Relaxed structures: HfTi3O8

The amount of Nb in HfTi3O8 was varied, by putting it in place of one Ti atom (site 2 of 2) in cells of 36 and 24 atoms. In each cell the atoms and the lattice relaxed.

Nb substituting for Ti (site 2 of 2) in HfTi3O8 (Immm), 11.1% Nb, relaxed in PBE:
{"group": "Immm", "cell": {"a": 6.666, "b": 6.685, "c": 18.315}, "sites": [["Hf", "2a", 0, 0, 0], ["Hf", "4i", 0, 0, 0.3295], ["Nb", "2c", 0, 0, 0.5], ["O", "4g", 0, 0.3119, 0], ["O", "4h", 0, 0.3061, 0.5], ["O", "8l", 0, 0.3087, 0.1669], ["O", "8l", 0, 0.3108, 0.3339], ["O", "8m", 0.1993, 0, 0.0875], ["O", "8m", 0.1997, 0, 0.4197], ["O", "8m", 0.1999, 0, 0.2447], ["Ti", "4i", 0, 0, 0.1651], ["Ti", "4j", 0, 0.5, 0.0832], ["Ti", "4j", 0, 0.5, 0.2481], ["Ti", "4j", 0, 0.5, 0.4135]]}

Nb substituting for Ti (site 2 of 2) in HfTi3O8 (Immm), 16.7% Nb, spin-polarized, relaxed in PBE:
{"group": "Pmmm", "cell": {"a": 6.118, "b": 6.683, "c": 6.689}, "sites": [["Hf", "1a", 0, 0, 0], ["Hf", "1h", 0.5, 0.5, 0.5], ["Nb", "1b", 0.5, 0, 0], ["O", "2q", 0, 0, 0.3103], ["O", "2r", 0, 0.5, 0.1913], ["O", "2s", 0.5, 0, 0.3066], ["O", "2t", 0.5, 0.5, 0.1878], ["O", "4y", 0.2599, 0.1998, 0], ["O", "4z", 0.2369, 0.3002, 0.5], ["Ti", "1g", 0, 0.5, 0.5], ["Ti", "2j", 0.2454, 0, 0.5], ["Ti", "2k", 0.249, 0.5, 0]]}
